Computed properties of TiNbCu4 (Amm2)

The starting structure is that of TiCu2 (Cmcm), with 1/2 of the Ti replaced by Nb in one ordered arrangement.

Method
GPAW relaxed the cell in PBEsol, with GPAW's PBE PAW data sets, plane waves to 550 eV, Gaussian smearing of 0.1 eV. That geometry also served for r2SCAN (VASP). A copy was also relaxed with the machine-learned potential PET-OMAD-S.

Computing times, on virtual CPUs of a shared AMD EPYC server
Method | k-points | One run
PBEsol (GPAW) | 9×10×10 | 2 min on 8 CPUs
r2SCAN (VASP) | 9×10×10 | not given
PET-OMAD-S | n/a | under 1 s on 1 CPU
One run is the wall time to compute the 6-atom cell from scratch, at fixed geometry with those k-points, plus any analysis of its bands, orbitals and charges, which differs between methods.

The density of states is a broadened average over interpolated bands, and can be 20% or more from the value at the Fermi level itself.

Structure
data_TiNbCu4
_symmetry_space_group_name_H-M 'Amm2'
_symmetry_Int_Tables_number 38
_cell_length_a 4.355
_cell_length_b 8.091
_cell_length_c 4.526
_cell_angle_alpha 90
_cell_angle_beta 90
_cell_angle_gamma 90
loop_
_atom_site_label
_atom_site_fract_x
_atom_site_fract_y
_atom_site_fract_z
Ti1 0.5 0 0.2092
Cu1 0.5 0.3236 0.1872
Cu2 0 0.1747 0.3105
Nb1 0 0 0.7954

Properties
Property | Method and value
Formation energy (eV/atom) | PBEsol gives 0.024, PET-OMAD-S gives 0.019
Volume per atom (Å³) | PBEsol gives 13.29, PET-OMAD-S gives 13.19
Bulk modulus (GPa) | PET-OMAD-S gives 153
Density of states at E_F (states/eV per atom) | PBEsol gives 0.63, r2SCAN gives 0.52

It has no band gap in PBEsol, and the states at the Fermi level are mainly Ti d and Nb d.

Stability
At 0 K, PET-OMAD-S finds no imaginary vibration in a supercell of 48 atoms. In PBEsol it is unstable against its elements.